Relaxed structures: WMo3S4Se4

One point defect at a time was put into WMo3S4Se4: S-on-Se antisite (next to 3 Mo); Mo vacancy (next to 3 S and 3 Se); Se-on-Mo antisite (next to 6 S). The perfect cell has 36 atoms. Its lattice was held, and the atoms relaxed.

WMo3S4Se4 (P-6m2), relaxed in r2SCAN+D3(BJ) (VASP):
{"group": "P-6m2", "cell": {"a": 3.237, "c": 25.394}, "sites": [["Mo", "1a", 0, 0, 0], ["Mo", "2i", "2/3", "1/3", 0.2402], ["S", "2g", 0, 0, 0.1804], ["S", "2i", "2/3", "1/3", 0.0604], ["Se", "2g", 0, 0, 0.3068], ["Se", "2i", "2/3", "1/3", 0.4335], ["W", "1b", 0, 0, 0.5]]}

A neutral S-on-Se antisite (next to 3 Mo) in WMo3S4Se4 (P-6m2), 36-atom cell, relaxed in r2SCAN+D3(BJ) (VASP):
{"group": "P31m", "cell": {"a": 5.606, "c": 25.394}, "sites": [["Mo", "1a", 0, 0, 0.9996], ["Mo", "2b", "1/3", "2/3", 0.9996], ["Mo", "3c", 0, 0.6667, 0.2404], ["Mo", "3c", 0, 0.6706, 0.7585], ["S", "1a", 0, 0, 0.1805], ["S", "1a", 0, 0, 0.6981], ["S", "1a", 0, 0, 0.8196], ["S", "2b", "1/3", "2/3", 0.1805], ["S", "2b", "1/3", "2/3", 0.8181], ["S", "3c", 0, 0.6666, 0.9392], ["S", "3c", 0, 0.6667, 0.06], ["Se", "1a", 0, 0, 0.307], ["Se", "2b", "1/3", "2/3", 0.307], ["Se", "2b", "1/3", "2/3", 0.692], ["Se", "3c", 0, 0.6665, 0.4342], ["Se", "3c", 0, 0.6672, 0.5673], ["W", "1a", 0, 0, 0.5007], ["W", "2b", "1/3", "2/3", 0.5008]]}

A neutral S-on-Se antisite (next to 3 Mo) in WMo3S4Se4 (P-6m2), 36-atom cell, relaxed in rev-vdW-DF2 (VASP):
{"group": "P31m", "cell": {"a": 5.602, "c": 25.404}, "sites": [["Mo", "1a", 0, 0, 0.9995], ["Mo", "2b", "1/3", "2/3", 0.9995], ["Mo", "3c", 0, 0.6667, 0.2403], ["Mo", "3c", 0, 0.6705, 0.7586], ["S", "1a", 0, 0, 0.1799], ["S", "1a", 0, 0, 0.6977], ["S", "1a", 0, 0, 0.8202], ["S", "2b", "1/3", "2/3", 0.1799], ["S", "2b", "1/3", "2/3", 0.8187], ["S", "3c", 0, 0.6666, 0.9386], ["S", "3c", 0, 0.6667, 0.0605], ["Se", "1a", 0, 0, 0.3077], ["Se", "2b", "1/3", "2/3", 0.3077], ["Se", "2b", "1/3", "2/3", 0.6913], ["Se", "3c", 0, 0.6665, 0.4333], ["Se", "3c", 0, 0.6673, 0.5682], ["W", "1a", 0, 0, 0.5007], ["W", "2b", "1/3", "2/3", 0.5008]]}

A neutral Mo vacancy (next to 3 S and 3 Se) in WMo3S4Se4 (P-6m2), 36-atom cell, relaxed in r2SCAN+D3(BJ) (VASP):
{"group": "P31m", "cell": {"a": 5.606, "c": 25.394}, "sites": [["Mo", "1a", 0, 0, 0.239], ["Mo", "2b", "1/3", "2/3", 0.239], ["Mo", "2b", "1/3", "2/3", 0.7656], ["Mo", "3c", 0, 0.3335, 0.999], ["S", "1a", 0, 0, 0.0593], ["S", "1a", 0, 0, 0.9387], ["S", "2b", "1/3", "2/3", 0.0594], ["S", "2b", "1/3", "2/3", 0.9386], ["S", "3c", 0, 0.3333, 0.1793], ["S", "3c", 0, 0.3438, 0.8212], ["Se", "1a", 0, 0, 0.4329], ["Se", "1a", 0, 0, 0.566], ["Se", "2b", "1/3", "2/3", 0.4328], ["Se", "2b", "1/3", "2/3", 0.5659], ["Se", "3c", 0, 0.3333, 0.3057], ["Se", "3c", 0, 0.3363, 0.696], ["W", "3c", 0, 0.3335, 0.4993]]}

A neutral Mo vacancy (next to 3 S and 3 Se) in WMo3S4Se4 (P-6m2), 36-atom cell, relaxed in rev-vdW-DF2 (VASP):
{"group": "P31m", "cell": {"a": 5.602, "c": 25.404}, "sites": [["Mo", "1a", 0, 0, 0.2386], ["Mo", "2b", "1/3", "2/3", 0.2386], ["Mo", "2b", "1/3", "2/3", 0.7659], ["Mo", "3c", 0, 0.3336, 0.999], ["S", "1a", 0, 0, 0.0598], ["S", "1a", 0, 0, 0.9382], ["S", "2b", "1/3", "2/3", 0.0598], ["S", "2b", "1/3", "2/3", 0.938], ["S", "3c", 0, 0.3333, 0.1784], ["S", "3c", 0, 0.3408, 0.8219], ["Se", "1a", 0, 0, 0.432], ["Se", "1a", 0, 0, 0.567], ["Se", "2b", "1/3", "2/3", 0.4319], ["Se", "2b", "1/3", "2/3", 0.567], ["Se", "3c", 0, 0.331, 0.6958], ["Se", "3c", 0, 0.3333, 0.3061], ["W", "3c", 0, 0.3336, 0.4994]]}

A neutral Se-on-Mo antisite (next to 6 S) in WMo3S4Se4 (P-6m2), 36-atom cell, spin-polarized, relaxed in r2SCAN+D3(BJ) (VASP):
{"group": "Amm2", "cell": {"a": 25.394, "b": 9.71, "c": 5.606}, "sites": [["Mo", "4c", 0.2398, 0, 0.6654], ["Mo", "4d", 0, 0.1609, 0.4947], ["Mo", "8f", 0.2398, 0.1667, 0.1654], ["S", "4c", 0.0612, 0, 0.6449], ["S", "4c", 0.1799, 0, 0.9986], ["S", "8f", 0.0619, 0.1841, 0.1677], ["S", "8f", 0.18, 0.1665, 0.4988], ["Se", "2a", 0, 0, 0.1044], ["Se", "4c", 0.3065, 0, 0.9988], ["Se", "4c", 0.4335, 0, 0.6653], ["Se", "8f", 0.3065, "1/6", 0.4987], ["Se", "8f", 0.4335, 0.1667, 0.1653], ["W", "2b", 0.5, 0, 0.9986], ["W", "4e", 0.5, "1/6", 0.4986]]}

A neutral Se-on-Mo antisite (next to 6 S) in WMo3S4Se4 (P-6m2), 36-atom cell, spin-polarized, relaxed in rev-vdW-DF2 (VASP):
{"group": "Amm2", "cell": {"a": 25.404, "b": 9.703, "c": 5.602}, "sites": [["Mo", "4c", 0.2394, 0, 0.3344], ["Mo", "4d", 0, 0.1614, 0.5058], ["Mo", "8f", 0.2393, 0.1667, 0.8345], ["S", "4c", 0.0616, 0, 0.3547], ["S", "4c", 0.1789, 0, 0.0012], ["S", "8f", 0.0628, 0.1847, 0.831], ["S", "8f", 0.179, 0.1665, 0.501], ["Se", "2a", 0, 0, 0.9011], ["Se", "4c", 0.3068, 0, 0.001], ["Se", "4c", 0.4325, 0, 0.335], ["Se", "8f", 0.3068, 0.1667, 0.5011], ["Se", "8f", 0.4325, 0.1667, 0.835], ["W", "2b", 0.5, 0, 0.0017], ["W", "4e", 0.5, 0.1667, 0.5017]]}
